Relaxed structures: LaOCl

Films of LaOCl with (100) faces were cut to different thicknesses. Each has the bulk's composition, and bare surfaces. The in-plane lattice was held at the bulk's, and all atoms relaxed.

The (100) surface of LaOCl (P4/nmm), 4.1 Å film, relaxed in PBEsol (Quantum ESPRESSO):
6
Lattice="4.0764 0 0 0 6.842 0 0 0 15.0353" pbc="T T F"
Cl 0 2.845 5.928
O 2.038 6.212 6.759
La 0 5.38 7.412
La 2.038 1.462 7.623
O 0 0.63 8.277
Cl 2.038 3.997 9.108

The (100) surface of LaOCl (P4/nmm), 6.1 Å film, relaxed in PBEsol (Quantum ESPRESSO):
9
Lattice="4.0764 0 0 0 6.842 0 0 0 17.0706" pbc="T T F"
Cl 0 2.642 6.508
O 2.038 6.634 6.547
La 0 5.653 6.635
O 0 0.058 8.535
La 2.038 1.285 8.535
Cl 2.038 4.331 8.535
La 0 5.653 10.436
O 2.038 6.634 10.523
Cl 0 2.642 10.562

The (100) surface of LaOCl (P4/nmm), 8.1 Å film, relaxed in PBEsol (Quantum ESPRESSO):
12
Lattice="4.0764 0 0 0 6.842 0 0 0 19.1059" pbc="T T F"
Cl 0 2.498 6.461
O 2.038 6.444 6.546
La 0 5.433 6.761
La 2.038 1.142 8.347
O 0 6.785 8.558
Cl 2.038 4.264 8.677
Cl 0 2.578 10.429
O 2.038 0.057 10.548
La 0 5.699 10.759
La 2.038 1.409 12.345
O 0 0.398 12.56
Cl 2.038 4.344 12.645

The (100) surface of LaOCl (P4/nmm), 10.2 Å film, relaxed in PBEsol (Quantum ESPRESSO):
15
Lattice="4.0764 0 0 0 6.842 0 0 0 21.1412" pbc="T T F"
Cl 0 2.63 6.492
O 2.038 6.574 6.535
La 0 5.587 6.685
La 2.038 1.26 8.438
O 0 0.049 8.519
Cl 2.038 4.334 8.652
O 2.038 0.088 10.571
Cl 0 2.538 10.571
La 0 5.72 10.571
Cl 2.038 4.334 12.489
O 0 0.049 12.623
La 2.038 1.26 12.703
La 0 5.587 14.457
Cl 0 2.63 14.649
O 2.038 6.574 14.606
